Orthorhombic MgPbO2 from first principles

MgPbO2 was derived from MgSnO2 (Pm; itself made from SnO by substitution) by replacing Sn by Pb.

The geometry is from rev-vdW-DF2 (VASP, 520 eV cutoff) under symmetry constraints. Single-point runs followed with r2SCAN (VASP).

Computing times, on virtual CPUs of a shared server
Method | k-points | One run
rev-vdW-DF2 (VASP) | 11×12×11 | 2.1 min on 1 CPU
r2SCAN (VASP) | 11×12×11 | 6.4 min on 1 CPU
One run is the wall time to compute the 4-atom cell from scratch, at fixed geometry with those k-points, plus any analysis of its bands, orbitals and charges, which differs between methods.

A machine-learned potential finds that this structure, once disturbed, distorts and gains at least 143 meV per atom. Spin-orbit coupling is left out of the properties listed below, though the crystal holds Pb.

The crystal is orthorhombic, Amm2 (No. 38), with a = 3.095 Å, b = 3.084 Å, c = 12.081 Å. Its sites are O 2a (0, 0, 0.6943), 2b (1/2, 0, 0.0012); Mg 2a (0, 0, 0.5279); Pb 2b (1/2, 0, 0.2766). Mg has 5 O at 2.01 to 2.21 Å; Pb has 4 O at 2.40 Å.

Property | rev-vdW-DF2 | r2SCAN
Band gap (eV) | 0.77 | 1.01
Formation energy (eV/atom) | −1.744 | n/a
Volume per atom (Å³) | 14.41 | n/a
Harmonic-mean electron mass (m_e) | 0.415 | 0.414
Harmonic-mean hole mass (m_e) | 0.75 | 0.76

In rev-vdW-DF2 the gap is indirect; the valence edge is mainly O p; the conduction edge is mainly Pb p and O p.